Relaxed structures: In3Ga

In In3Ga, every Ga atom was replaced by Ge or Au. Each began in the structure of In3Ga, and the atoms and the lattice relaxed within its symmetry.

In3Ga (Fm-3m), unstable to distortion according to a learned potential, relaxed in PBEsol (Quantum ESPRESSO):
{"group": "Fm-3m", "cell": {"a": 7.256}, "sites": [["Ga", "4a", 0, 0, 0], ["In", "4b", 0, 0, 0.5], ["In", "8c", 0.25, 0.25, 0.25]]}

In3Ge (Fm-3m), unstable to distortion according to a learned potential, relaxed in PBEsol (Quantum ESPRESSO):
{"group": "Fm-3m", "cell": {"a": 7.249}, "sites": [["Ge", "4a", 0, 0, 0], ["In", "4b", 0, 0, 0.5], ["In", "8c", 0.25, 0.25, 0.25]]}

In3Au (Fm-3m), held on the lattice of In3Ga, relaxed in PBEsol (Quantum ESPRESSO):
{"group": "Fm-3m", "cell": {"a": 7.256}, "sites": [["Au", "4a", 0, 0, 0], ["In", "4b", 0, 0, 0.5], ["In", "8c", 0.25, 0.25, 0.25]]}
